Crystal record: Co4AgNi (P-6m2)

Co4AgNi was derived from Co4PdNi (P-6m2; itself made from Co by substitution) by replacing Pd by Ag.

We optimised the atoms and lattice with plane-wave r2SCAN in our DFT code, keeping the symmetry. For comparison we relaxed it with the hybrid HSE06 (our DFT code), PBEsol (our DFT code) and the machine-learned potential MACE-MPA-0.

Computing times, on virtual CPUs of a shared AMD EPYC server
Method | k-points | One run
r2SCAN (our DFT code) | 16×16×3 | 2.7 min on 1 CPU
PBEsol (our DFT code) | 16×16×3 | 86 s on 1 CPU
r2SCAN+SOC (VASP) | 16×16×3 | not given
r2SCAN+rVV10 (VASP) | 16×16×3 | not given
MS-B86bl (VASP) | 16×16×3 | not given
HSEsol (our DFT code) | 13×13×3 | 58 s on 12 CPUs
HSE06 (our DFT code) | 13×13×3 | 71 s on 12 CPUs
MACE-MPA-0 | n/a | under 1 s on 1 CPU
PBEsol+DMFT (w2dynamics) | 26×26×4 | not given
One run is the wall time to compute the 6-atom cell from scratch, at fixed geometry with those k-points, plus any analysis of its bands, orbitals and charges, which differs between methods. DMFT's k-points and times are for primitive cells, which can have fewer atoms, and one run covers its bands and all the iterations of its loop.

r2SCAN tends to overstate a metal's moments. HSE06 tends to make a metal's bands too wide and its moments too large, so a GGA is often nearer to measurement. The density of states is a broadened average over interpolated bands, and can be 20% or more from the value at the Fermi level itself. The spins were started parallel, and another order may lie lower.

The crystal is hexagonal, P-6m2 (No. 187), with a = 2.558 Å, c = 12.554 Å. Its sites are Co 2h (1/3, 2/3, 0.1893), 2i (2/3, 1/3, 0.3406); Ni 1d (1/3, 2/3, 1/2); Ag 1e (2/3, 1/3, 0).

Property | r2SCAN | HSE06 | PBEsol | MACE-MPA-0
Formation energy (eV/atom) | 0.168 | −0.010 | 0.176 | 0.179
Spin moment per atom (μB) | 1.32 | 1.56 | 1.22 | n/a
Volume per atom (Å³) | 11.86 | 13.27 | 11.57 | 12.19
Bulk modulus (GPa) | 185 | n/a | 200 | 159
Density of states at E_F (states/eV per atom) | 0.54 | 0.25 | 0.71 | n/a
Shear modulus (GPa) | 76 | n/a | 85 | 69
Debye temperature from elasticity (K) | 417 | n/a | 438 | 398
Highest phonon at Γ (cm⁻¹) | n/a | n/a | 316 | 251

It has no band gap in r2SCAN, and the states at the Fermi level are mainly Co d and Ni d. It has none in HSEsol or HSE06 either. Dynamical mean-field theory (PBEsol+DMFT in w2dynamics; U = 7.3 eV and J = 0.88 eV on Co d; U = 8.5 eV and J = 0.93 eV on Ni d) describes the paramagnet at 600 K. Such results depend on U and J. The paramagnet is a metal whose quasiparticles are damped, so its mass enhancement is rough. It has a mass enhancement of 2.5 and unscreened d moments of up to 1.0 μB.

At 0 K, PBEsol finds no imaginary vibration at the zone centre. In r2SCAN it is unstable against its elements.